Relaxed structures: Ba2NiP

Films of Ba2NiP with (11-20) faces were cut to different thicknesses. Each has the bulk's composition, and bare surfaces. Indices refer to the conventional cell of the ordered crystal (R3m). The in-plane lattice was held at the bulk's, and all atoms relaxed.

The (11-20) surface of Ba2NiP (R3m), 4.1 Å film, relaxed in PBEsol:
8
Lattice="8.8685 -0.0022 0 -1.8847 6.829 0 0 0 15.0432" pbc="T T F"
Ba -0.815 3.429 6.339
Ba 2.93 4.58 6.293
P 1.761 1.566 6.493
Ni 0.426 6.311 6.82
Ni 1.368 2.896 8.223
P 0.819 4.981 8.55
Ba 0.127 0.014 8.704
Ba 3.872 1.165 8.75

The (11-20) surface of Ba2NiP (R3m), 6.1 Å film, relaxed in PBEsol:
12
Lattice="8.8685 -0.0022 0 -1.8847 6.829 0 0 0 17.0864" pbc="T T F"
Ba -0.753 3.459 6.297
Ba 2.885 4.494 6.276
P 1.715 1.648 6.523
Ni 0.424 6.36 6.921
Ba 4.115 1.228 8.543
Ni 1.4 2.787 8.543
P 0.825 4.918 8.543
Ba 6.894 6.798 8.543
Ni 0.424 6.36 10.166
P 1.715 1.648 10.563
Ba -0.753 3.459 10.79
Ba 2.885 4.494 10.81

The (11-20) surface of Ba2NiP (R3m), 8.2 Å film, relaxed in PBEsol:
16
Lattice="8.8685 -0.0022 0 -1.8847 6.829 0 0 0 19.1297" pbc="T T F"
Ba -0.735 3.538 6.272
Ba 2.87 4.476 6.261
P 1.702 1.66 6.534
Ni 0.42 6.364 6.847
Ba 4.082 1.126 8.499
Ba 6.95 6.786 8.516
Ni 1.381 2.81 8.551
P 0.803 5.008 8.586
P 1.746 1.593 10.544
Ba 7.892 3.371 10.614
Ba 3.139 4.541 10.63
Ni 0.439 6.225 10.578
Ni 1.362 2.95 12.282
P 0.759 5.075 12.596
Ba 0.208 0.123 12.858
Ba 3.813 1.062 12.869
